Relaxed structures: Hf2SnSSe5

A uniaxial stress strained Hf2SnSSe5 along [11-20]. Positive strain is tensile. The atoms and the rest of the lattice relaxed, so that the only stress is the imposed one.

Hf2SnSSe5 (P3m1), relaxed in vdW-DF2 (VASP):
{"group": "P3m1", "cell": {"a": 3.902, "c": 19.233}, "sites": [["Hf", "1b", "1/3", "2/3", 0.6617], ["Hf", "1b", "1/3", "2/3", 0.9975], ["S", "1a", 0, 0, 0.592], ["Se", "1a", 0, 0, 0.2495], ["Se", "1a", 0, 0, 0.9159], ["Se", "1c", "2/3", "1/3", 0.0793], ["Se", "1c", "2/3", "1/3", 0.4229], ["Se", "1c", "2/3", "1/3", 0.7449], ["Sn", "1b", "1/3", "2/3", 0.3362]]}

Hf2SnSSe5 (P3m1), relaxed in HSE06+D3(BJ) (our DFT code):
{"group": "P3m1", "cell": {"a": 3.711, "c": 17.852}, "sites": [["Hf", "1b", "1/3", "2/3", 0.6618], ["Hf", "1b", "1/3", "2/3", 0.9984], ["S", "1a", 0, 0, 0.5852], ["Se", "1a", 0, 0, 0.2468], ["Se", "1a", 0, 0, 0.9107], ["Se", "1c", "2/3", "1/3", 0.0863], ["Se", "1c", "2/3", "1/3", 0.4244], ["Se", "1c", "2/3", "1/3", 0.7508], ["Sn", "1b", "1/3", "2/3", 0.3356]]}

Hf2SnSSe5 (P3m1), relaxed in rev-vdW-DF2 (CP2K):
{"group": "P3m1", "cell": {"a": 3.778, "c": 18.489}, "sites": [["Hf", "1b", "1/3", "2/3", 0.6617], ["Hf", "1b", "1/3", "2/3", 0.9976], ["S", "1a", 0, 0, 0.5884], ["Se", "1a", 0, 0, 0.2471], ["Se", "1a", 0, 0, 0.9126], ["Se", "1c", "2/3", "1/3", 0.0826], ["Se", "1c", "2/3", "1/3", 0.4256], ["Se", "1c", "2/3", "1/3", 0.7479], ["Sn", "1b", "1/3", "2/3", 0.3364]]}

Hf2SnSSe5 (P3m1), +0.8% uniaxial strain along [11-20], relaxed in r2SCAN+D3(BJ) (our DFT code):
{"group": "Cm", "cell": {"a": 6.491, "b": 3.784, "c": 18.508, "beta": 90.15}, "sites": [["Hf", "2a", 0.3336, 0, 0.0018], ["Hf", "2a", 0.3336, 0, 0.3382], ["S", "2a", 0, 0, 0.411], ["Se", "2a", 0.0001, 0, 0.0856], ["Se", "2a", 0.1661, 0.5, 0.5781], ["Se", "2a", 0.1668, 0.5, 0.2532], ["Se", "2a", 0.167, 0.5, 0.918], ["Se", "2a", 0.4999, 0.5, 0.7501], ["Sn", "2a", 0.333, 0, 0.6641]]}

Hf2SnSSe5 (P3m1), +0.8% uniaxial strain along [11-20], relaxed in rVV10 (our DFT code):
{"group": "Cm", "cell": {"a": 6.59, "b": 3.842, "c": 18.424, "beta": 90.15}, "sites": [["Hf", "2a", 0.3336, 0, 0.002], ["Hf", "2a", 0.3337, 0, 0.3385], ["S", "2a", 0.0001, 0, 0.4119], ["Se", "2a", 0.0001, 0, 0.0874], ["Se", "2a", 0.1661, 0.5, 0.5751], ["Se", "2a", 0.1667, 0.5, 0.2515], ["Se", "2a", 0.167, 0.5, 0.9164], ["Se", "2a", 0.4998, 0.5, 0.7532], ["Sn", "2a", 0.3329, 0, 0.6641]]}

Hf2SnSSe5 (P3m1), +0.8% uniaxial strain along [11-20], relaxed in vdW-DF2 (VASP):
{"group": "Cm", "cell": {"a": 6.746, "b": 3.933, "c": 19.194, "beta": 90.14}, "sites": [["Hf", "2a", 0.3335, 0, 0.0025], ["Hf", "2a", 0.3338, 0, 0.3384], ["S", "2a", 0, 0, 0.4078], ["Se", "2a", 0, 0, 0.7505], ["Se", "2a", 0.0002, 0, 0.084], ["Se", "2a", 0.166, 0.5, 0.5771], ["Se", "2a", 0.1665, 0.5, 0.2552], ["Se", "2a", 0.1668, 0.5, 0.9208], ["Sn", "2a", 0.333, 0, 0.6638]]}

Hf2SnSSe5 (P3m1), +0.8% uniaxial strain along [11-20], relaxed in HSE06+D3(BJ) (our DFT code):
{"group": "Cm", "cell": {"a": 6.418, "b": 3.741, "c": 17.824, "beta": 90.15}, "sites": [["Hf", "2a", 0.3332, 0, 0.3382], ["Hf", "2a", 0.3335, 0, 0.0016], ["S", "2a", 0.4996, 0.5, 0.4147], ["Se", "2a", 0, 0, 0.0892], ["Se", "2a", 0.0003, 0, 0.7531], ["Se", "2a", 0.1664, 0.5, 0.2494], ["Se", "2a", 0.1666, 0.5, 0.5757], ["Se", "2a", 0.1669, 0.5, 0.9138], ["Sn", "2a", 0.3335, 0, 0.6644]]}

Hf2SnSSe5 (P3m1), +0.8% uniaxial strain along [11-20], relaxed in rev-vdW-DF2 (CP2K):
{"group": "Cm", "cell": {"a": 6.533, "b": 3.808, "c": 18.452, "beta": 90.16}, "sites": [["Hf", "2a", 0.3331, 0, 0.3395], ["Hf", "2a", 0.3334, 0, 0.0021], ["S", "2a", 0.4997, 0.5, 0.4124], ["Se", "2a", 0.0001, 0, 0.087], ["Se", "2a", 0.0004, 0, 0.7521], ["Se", "2a", 0.1663, 0.5, 0.2532], ["Se", "2a", 0.1667, 0.5, 0.5737], ["Se", "2a", 0.1668, 0.5, 0.9172], ["Sn", "2a", 0.3335, 0, 0.6628]]}

Hf2SnSSe5 (P3m1), +1.6% uniaxial strain along [11-20], relaxed in r2SCAN+D3(BJ) (our DFT code):
{"group": "Cm", "cell": {"a": 6.48, "b": 3.814, "c": 18.477, "beta": 90.29}, "sites": [["Hf", "2a", 0.3337, 0, 0.3382], ["Hf", "2a", 0.3339, 0, 0.0018], ["S", "2a", 0.4999, 0.5, 0.4109], ["Se", "2a", 0.0003, 0, 0.0854], ["Se", "2a", 0.1655, 0.5, 0.5782], ["Se", "2a", 0.1668, 0.5, 0.2533], ["Se", "2a", 0.1675, 0.5, 0.9181], ["Se", "2a", 0.4998, 0.5, 0.75], ["Sn", "2a", 0.3326, 0, 0.6641]]}

Hf2SnSSe5 (P3m1), +1.6% uniaxial strain along [11-20], relaxed in rVV10 (our DFT code):
{"group": "Cm", "cell": {"a": 6.579, "b": 3.873, "c": 18.387, "beta": 90.3}, "sites": [["Hf", "2a", 0.3339, 0, 0.002], ["Hf", "2a", 0.3339, 0, 0.3385], ["S", "2a", 0.4999, 0.5, 0.4118], ["Se", "2a", 0.0003, 0, 0.0873], ["Se", "2a", 0.1657, 0.5, 0.5751], ["Se", "2a", 0.1666, 0.5, 0.2516], ["Se", "2a", 0.1673, 0.5, 0.9165], ["Se", "2a", 0.4997, 0.5, 0.7532], ["Sn", "2a", 0.3327, 0, 0.6641]]}

Hf2SnSSe5 (P3m1), +1.6% uniaxial strain along [11-20], relaxed in vdW-DF2 (VASP):
{"group": "Cm", "cell": {"a": 6.735, "b": 3.964, "c": 19.156, "beta": 90.28}, "sites": [["Hf", "2a", 0.3339, 0, 0.0024], ["Hf", "2a", 0.334, 0, 0.3384], ["S", "2a", 0.4999, 0.5, 0.4077], ["Se", "2a", 0.0001, 0, 0.7505], ["Se", "2a", 0.0005, 0, 0.0838], ["Se", "2a", 0.1655, 0.5, 0.5771], ["Se", "2a", 0.1662, 0.5, 0.2554], ["Se", "2a", 0.1672, 0.5, 0.9209], ["Sn", "2a", 0.3328, 0, 0.6638]]}

Hf2SnSSe5 (P3m1), +1.6% uniaxial strain along [11-20], relaxed in HSE06+D3(BJ) (our DFT code):
{"group": "Cm", "cell": {"a": 6.407, "b": 3.77, "c": 17.794, "beta": 90.31}, "sites": [["Hf", "2a", 0.333, 0, 0.3382], ["Hf", "2a", 0.3337, 0, 0.0015], ["S", "2a", 0.4992, 0.5, 0.4145], ["Se", "2a", 0.0001, 0, 0.089], ["Se", "2a", 0.0006, 0, 0.753], ["Se", "2a", 0.1662, 0.5, 0.2495], ["Se", "2a", 0.1664, 0.5, 0.5758], ["Se", "2a", 0.1672, 0.5, 0.9139], ["Sn", "2a", 0.3335, 0, 0.6644]]}

Hf2SnSSe5 (P3m1), +1.6% uniaxial strain along [11-20], relaxed in rev-vdW-DF2 (CP2K):
{"group": "Cm", "cell": {"a": 6.522, "b": 3.838, "c": 18.417, "beta": 90.38}, "sites": [["Hf", "2a", 0.3289, 0, 0.0022], ["Hf", "2a", 0.3377, 0, 0.3392], ["S", "2a", 0.0038, 0, 0.412], ["Se", "2a", 0.0007, 0, 0.7522], ["Se", "2a", 0.1625, 0.5, 0.9173], ["Se", "2a", 0.1667, 0.5, 0.5738], ["Se", "2a", 0.1698, 0.5, 0.2531], ["Se", "2a", 0.4962, 0.5, 0.087], ["Sn", "2a", 0.3337, 0, 0.663]]}

Hf2SnSSe5 (P3m1), +2.4% uniaxial strain along [11-20], relaxed in r2SCAN+D3(BJ) (our DFT code):
{"group": "Cm", "cell": {"a": 6.469, "b": 3.844, "c": 18.445, "beta": 90.42}, "sites": [["Hf", "2a", 0.3324, 0, 0.3383], ["Hf", "2a", 0.334, 0, 0.0018], ["S", "2a", 0.4983, 0.5, 0.4108], ["Se", "2a", 0.0002, 0, 0.0853], ["Se", "2a", 0.0014, 0, 0.7499], ["Se", "2a", 0.1655, 0.5, 0.2535], ["Se", "2a", 0.1665, 0.5, 0.5782], ["Se", "2a", 0.1677, 0.5, 0.9182], ["Sn", "2a", 0.334, 0, 0.6641]]}

Hf2SnSSe5 (P3m1), +2.4% uniaxial strain along [11-20], relaxed in rVV10 (our DFT code):
{"group": "Cm", "cell": {"a": 6.567, "b": 3.903, "c": 18.349, "beta": 90.45}, "sites": [["Hf", "2a", 0.3338, 0, 0.3386], ["Hf", "2a", 0.3342, 0, 0.0019], ["S", "2a", 0.4995, 0.5, 0.4116], ["Se", "2a", 0.0005, 0, 0.0871], ["Se", "2a", 0.1654, 0.5, 0.5752], ["Se", "2a", 0.1662, 0.5, 0.2518], ["Se", "2a", 0.1677, 0.5, 0.9165], ["Se", "2a", 0.5, 0.5, 0.7532], ["Sn", "2a", 0.3327, 0, 0.6641]]}

Hf2SnSSe5 (P3m1), +2.4% uniaxial strain along [11-20], relaxed in vdW-DF2 (VASP):
{"group": "Cm", "cell": {"a": 6.724, "b": 3.995, "c": 19.119, "beta": 90.4}, "sites": [["Hf", "2a", 0.3323, 0, 0.3385], ["Hf", "2a", 0.334, 0, 0.0024], ["S", "2a", 0.498, 0.5, 0.4076], ["Se", "2a", 0.0005, 0, 0.0837], ["Se", "2a", 0.0022, 0, 0.7505], ["Se", "2a", 0.1643, 0.5, 0.2555], ["Se", "2a", 0.1668, 0.5, 0.5771], ["Se", "2a", 0.1674, 0.5, 0.9209], ["Sn", "2a", 0.3346, 0, 0.6638]]}

Hf2SnSSe5 (P3m1), +2.4% uniaxial strain along [11-20], relaxed in HSE06+D3(BJ) (our DFT code):
{"group": "Cm", "cell": {"a": 6.396, "b": 3.8, "c": 17.761, "beta": 90.47}, "sites": [["Hf", "2a", 0.3337, 0, 0.3383], ["Hf", "2a", 0.3341, 0, 0.0015], ["S", "2a", 0.4996, 0.5, 0.4144], ["Se", "2a", 0.0005, 0, 0.0889], ["Se", "2a", 0.1652, 0.5, 0.5759], ["Se", "2a", 0.1667, 0.5, 0.2497], ["Se", "2a", 0.1678, 0.5, 0.914], ["Se", "2a", 0.4999, 0.5, 0.753], ["Sn", "2a", 0.3325, 0, 0.6644]]}

Hf2SnSSe5 (P3m1), +2.4% uniaxial strain along [11-20], other dimensions held, relaxed in r2SCAN+D3(BJ) (our DFT code):
{"group": "Cm", "cell": {"a": 6.503, "b": 3.844, "c": 18.533, "beta": 90.0}, "sites": [["Hf", "2a", 0.3324, 0, 0.6618], ["Hf", "2a", 0.3342, 0, 0.9982], ["S", "2a", 0.4973, 0.5, 0.5898], ["Se", "2a", 0.1669, 0.5, 0.746], ["Se", "2a", 0.1675, 0.5, 0.4212], ["Se", "2a", 0.1692, 0.5, 0.0812], ["Se", "2a", 0.4991, 0.5, 0.9153], ["Se", "2a", 0.4998, 0.5, 0.2505], ["Sn", "2a", 0.3337, 0, 0.3359]]}

Hf2SnSSe5 (P3m1), +2.4% uniaxial strain along [11-20], other dimensions held, relaxed in rVV10 (our DFT code):
{"group": "Cm", "cell": {"a": 6.602, "b": 3.903, "c": 18.459, "beta": 90.0}, "sites": [["Hf", "2a", 0.3327, 0, 0.6615], ["Hf", "2a", 0.3351, 0, 0.998], ["S", "2a", 0.4973, 0.5, 0.5891], ["Se", "2a", 0, 0, 0.9135], ["Se", "2a", 0.1667, 0.5, 0.7477], ["Se", "2a", 0.1667, 0.5, 0.4242], ["Se", "2a", 0.17, 0.5, 0.0828], ["Se", "2a", 0.4988, 0.5, 0.2474], ["Sn", "2a", 0.3327, 0, 0.3358]]}

Hf2SnSSe5 (P3m1), +2.4% uniaxial strain along [11-20], other dimensions held, relaxed in vdW-DF2 (VASP):
{"group": "Cm", "cell": {"a": 6.758, "b": 3.995, "c": 19.231, "beta": 90.0}, "sites": [["Hf", "2a", 0.3325, 0, 0.6617], ["Hf", "2a", 0.3335, 0, 0.9976], ["S", "2a", 0.4973, 0.5, 0.5932], ["Se", "2a", 0.001, 0, 0.2499], ["Se", "2a", 0.166, 0.5, 0.744], ["Se", "2a", 0.1681, 0.5, 0.4222], ["Se", "2a", 0.1682, 0.5, 0.0784], ["Se", "2a", 0.4988, 0.5, 0.9169], ["Sn", "2a", 0.3346, 0, 0.336]]}

Hf2SnSSe5 (P3m1), +2.4% uniaxial strain along [11-20], other dimensions held, relaxed in HSE06+D3(BJ) (our DFT code):
{"group": "Cm", "cell": {"a": 6.428, "b": 3.8, "c": 17.856, "beta": 90.0}, "sites": [["Hf", "2a", 0.3321, 0, 0.6618], ["Hf", "2a", 0.335, 0, 0.9984], ["S", "2a", 0.4974, 0.5, 0.5863], ["Se", "2a", 0.1669, 0.5, 0.4236], ["Se", "2a", 0.1673, 0.5, 0.7497], ["Se", "2a", 0.1697, 0.5, 0.0853], ["Se", "2a", 0.4992, 0.5, 0.2476], ["Se", "2a", 0.4995, 0.5, 0.9117], ["Sn", "2a", 0.333, 0, 0.3356]]}

Hf2SnSSe5 (P3m1), +2.4% uniaxial strain along [11-20], other dimensions held, relaxed in rev-vdW-DF2 (CP2K):
{"group": "Cm", "cell": {"a": 6.544, "b": 3.869, "c": 18.486, "beta": 90.0}, "sites": [["Hf", "2a", 0.3292, 0, 0.9977], ["Hf", "2a", 0.338, 0, 0.6606], ["S", "2a", 0.0025, 0, 0.5886], ["Se", "2a", 0.1644, 0.5, 0.0819], ["Se", "2a", 0.1676, 0.5, 0.4257], ["Se", "2a", 0.1717, 0.5, 0.746], ["Se", "2a", 0.4947, 0.5, 0.9137], ["Se", "2a", 0.4988, 0.5, 0.2485], ["Sn", "2a", 0.3332, 0, 0.3371]]}
